In3B5N8 (C2)

This crystal was modelled from Al3B5N8 (C2; itself made from BN by substitution) by replacing Al by In.

We optimised the atoms and lattice with plane-wave PBE in VASP, keeping the symmetry. We then ran the hybrid HSE06@PBE (GPAW) and LAK (VASP) on the result. For comparison we relaxed it with the machine-learned potential PET-OMat-S.

Computing times, on virtual CPUs of a shared server
Method | k-points | One run
PBE (VASP) | 6×6×5 | not given
LAK (VASP) | 6×6×5 | not given
HSE06@PBE (GPAW) | 4×4×3 | 9.5 min on 8 CPUs
PET-OMat-S | n/a | under 1 s on 1 CPU
One run is the wall time to compute the 16-atom cell from scratch, at fixed geometry with those k-points, plus any analysis of its bands, orbitals and charges, which differs between methods.

A machine-learned potential finds that this structure, once disturbed, distorts and gains at least 57 meV per atom.

Monoclinic, C2 (No. 5), with a = 13.200 Å, b = 4.813 Å, c = 5.767 Å, β = 101.4°
B 4c (0.2318, 0.181, 0.382), 2b (0, 0.072, 1/2), 4c (0.4933, 0.049, 0.260)
N 4c (0.0335, 0.252, 0.707), 4c (0.2391, 0.479, 0.426), 4c (0.1885, 0.075, 0.148), 2a (0, 0.623, 0), 2b (0, 0.745, 1/2)
In 4c (0.2819, 0.719, 0.168), 2a (0, 0.051, 0)

In has 3 N at 2.05 to 2.10 Å; B has 3 N at 1.45 to 1.66 Å.

Band gap (eV): PBE gives 2.08, HSE06@PBE gives 3.24, LAK gives 2.66
Formation energy (eV/atom): PBE gives −0.325, PET-OMat-S gives −0.384
Volume per atom (Å³): PBE gives 11.23, PET-OMat-S gives 11.25
Harmonic-mean electron mass (m_e): PBE gives 0.396

In PBE the gap is indirect; the valence edge is mainly N p; the conduction edge is mainly N s and In s.

At 0 K, PET-OMat-S finds it unstable, with imaginary vibration at the zone centre (down to 50i cm⁻¹).